Hexagonal NaScGeS4 from first principles

This crystal was derived from KInSiS4 (P63; itself made from KAlSiO4 by substitution) by replacing Si by Ge, then replacing K by Na, then replacing In by Sc.

The geometry is from PBE (GPAW, 550 eV cutoff) under symmetry constraints. Values from the machine-learned potential MACE-MPA-0 follow a separate relaxation.

Computing times, on virtual CPUs of a shared server
Method | k-points | One run
PBE (GPAW) | 5×5×2 | 3.9 min on 2 CPUs
MACE-MPA-0 | n/a | under 1 s on 1 CPU
One run is the wall time to compute the 14-atom cell from scratch, at fixed geometry with those k-points, plus any analysis of its bands, orbitals and charges, which differs between methods.

A machine-learned potential finds that this structure, once disturbed, distorts and gains at least 93 meV per atom. The formation energy's elemental references include the S8 molecule. In PBE, the valence edge lies off the points of symmetry and was only roughly located, which at times puts the hole mass 10% or more off.

Property | PBE | MACE-MPA-0
Band gap (eV) | 1.92 | n/a
Formation energy (eV/atom) | −0.943 | −0.915
Volume per atom (Å³) | 31.16 | 30.60
Harmonic-mean electron mass (m_e) | 1.911 | n/a
Harmonic-mean hole mass (m_e) | 1.51 | n/a

In PBE the gap is indirect; the valence edge is mainly S p; the conduction edge is mainly Sc d and S p.

At 0 K, MACE-MPA-0 finds it unstable, with imaginary vibration at the zone centre (down to 85i cm⁻¹).

The crystal is hexagonal (P63). Its primitive cell in fractional coordinates:
a, b, c = 6.478, 6.478, 12.003 Å; α, β, γ = 90°, 90°, 120°
Ge 0.6667 0.3333 0.9242
Ge 0.3333 0.6667 0.4242
S 0.9763 0.6796 0.9778
S 0.2968 0.9763 0.4778
S 0.6796 0.7032 0.4778
S 0.3204 0.2968 0.9778
S 0.7032 0.0237 0.9778
S 0.0237 0.3204 0.4778
S 0.6667 0.3333 0.7375
S 0.3333 0.6667 0.2375
Na 0 0 0.8054
Na 0 0 0.3054
Sc 0.3333 0.6667 0.0401
Sc 0.6667 0.3333 0.5401

Na has 3 S at 2.88 Å; Sc has 4 S at 2.37 to 2.47 Å; Ge has 4 S at 2.23 to 2.24 Å.